Relaxed structures: MgSe

A uniaxial stress strained MgSe along [110]. Positive strain is tensile. The atoms and the rest of the lattice relaxed, so that the only stress is the imposed one.

MgSe (Fm-3m), relaxed in RPBE+D3+SOC (VASP):
{"group": "Fm-3m", "cell": {"a": 5.474}, "sites": [["Mg", "4a", 0, 0, 0], ["Se", "4b", 0, 0, 0.5]]}

MgSe (Fm-3m), relaxed in PBE (CP2K):
{"group": "Fm-3m", "cell": {"a": 5.552}, "sites": [["Mg", "4a", 0, 0, 0], ["Se", "4b", 0, 0, 0.5]]}

MgSe (Fm-3m), -1.5% uniaxial strain along [110], relaxed in PBEsol (Quantum ESPRESSO):
{"group": "Immm", "cell": {"a": 3.796, "b": 3.869, "c": 5.465}, "sites": [["Mg", "2a", 0, 0, 0], ["Se", "2c", 0, 0, 0.5]]}

MgSe (Fm-3m), -1.5% uniaxial strain along [110], relaxed in RPBE+D3+SOC (VASP):
{"group": "Immm", "cell": {"a": 3.813, "b": 3.884, "c": 5.491}, "sites": [["Mg", "2a", 0, 0, 0], ["Se", "2c", 0, 0, 0.5]]}

MgSe (Fm-3m), -1.5% uniaxial strain along [110], relaxed in r2SCAN (VASP):
{"group": "Immm", "cell": {"a": 3.805, "b": 3.875, "c": 5.483}, "sites": [["Mg", "2a", 0, 0, 0], ["Se", "2c", 0, 0, 0.5]]}

MgSe (Fm-3m), -1.5% uniaxial strain along [110], relaxed in PBE (CP2K):
{"group": "Immm", "cell": {"a": 3.867, "b": 3.938, "c": 5.568}, "sites": [["Mg", "2a", 0, 0, 0], ["Se", "2c", 0, 0, 0.5]]}

MgSe (Fm-3m), +1.5% uniaxial strain along [110], relaxed in PBEsol (Quantum ESPRESSO):
{"group": "Immm", "cell": {"a": 3.84, "b": 3.911, "c": 5.433}, "sites": [["Mg", "2a", 0, 0, 0], ["Se", "2c", 0, 0, 0.5]]}

MgSe (Fm-3m), +1.5% uniaxial strain along [110], relaxed in RPBE+D3+SOC (VASP):
{"group": "Immm", "cell": {"a": 3.859, "b": 3.929, "c": 5.456}, "sites": [["Mg", "2a", 0, 0, 0], ["Se", "2c", 0, 0, 0.5]]}

MgSe (Fm-3m), +1.5% uniaxial strain along [110], relaxed in r2SCAN (VASP):
{"group": "Immm", "cell": {"a": 3.854, "b": 3.921, "c": 5.443}, "sites": [["Mg", "2a", 0, 0, 0], ["Se", "2c", 0, 0, 0.5]]}

MgSe (Fm-3m), +1.5% uniaxial strain along [110], relaxed in PBE (CP2K):
{"group": "Immm", "cell": {"a": 3.915, "b": 3.985, "c": 5.535}, "sites": [["Mg", "2a", 0, 0, 0], ["Se", "2c", 0, 0, 0.5]]}

MgSe (Fm-3m), +3% uniaxial strain along [110], relaxed in PBEsol (Quantum ESPRESSO):
{"group": "Immm", "cell": {"a": 3.828, "b": 3.969, "c": 5.415}, "sites": [["Mg", "2a", 0, 0, 0], ["Se", "2c", 0, 0, 0.5]]}

MgSe (Fm-3m), +3% uniaxial strain along [110], relaxed in RPBE+D3+SOC (VASP):
{"group": "Immm", "cell": {"a": 3.849, "b": 3.987, "c": 5.437}, "sites": [["Mg", "2a", 0, 0, 0], ["Se", "2c", 0, 0, 0.5]]}

MgSe (Fm-3m), +3% uniaxial strain along [110], relaxed in r2SCAN (VASP):
{"group": "Immm", "cell": {"a": 3.845, "b": 3.979, "c": 5.422}, "sites": [["Mg", "2a", 0, 0, 0], ["Se", "2c", 0, 0, 0.5]]}

MgSe (Fm-3m), +3% uniaxial strain along [110], relaxed in PBE (CP2K):
{"group": "Immm", "cell": {"a": 3.906, "b": 4.044, "c": 5.517}, "sites": [["Mg", "2a", 0, 0, 0], ["Se", "2c", 0, 0, 0.5]]}

MgSe (Fm-3m), +3% uniaxial strain along [110], other dimensions held, relaxed in PBEsol (Quantum ESPRESSO):
{"group": "Immm", "cell": {"a": 3.853, "b": 3.969, "c": 5.45}, "sites": [["Mg", "2a", 0, 0, 0], ["Se", "2c", 0, 0, 0.5]]}

MgSe (Fm-3m), +3% uniaxial strain along [110], other dimensions held, relaxed in RPBE+D3+SOC (VASP):
{"group": "Immm", "cell": {"a": 3.871, "b": 3.987, "c": 5.474}, "sites": [["Mg", "2a", 0, 0, 0], ["Se", "2c", 0, 0, 0.5]]}

MgSe (Fm-3m), +3% uniaxial strain along [110], other dimensions held, relaxed in r2SCAN (VASP):
{"group": "Immm", "cell": {"a": 3.863, "b": 3.979, "c": 5.464}, "sites": [["Mg", "2a", 0, 0, 0], ["Se", "2c", 0, 0, 0.5]]}

MgSe (Fm-3m), +3% uniaxial strain along [110], other dimensions held, relaxed in PBE (CP2K):
{"group": "Immm", "cell": {"a": 3.926, "b": 4.044, "c": 5.552}, "sites": [["Mg", "2a", 0, 0, 0], ["Se", "2c", 0, 0, 0.5]]}
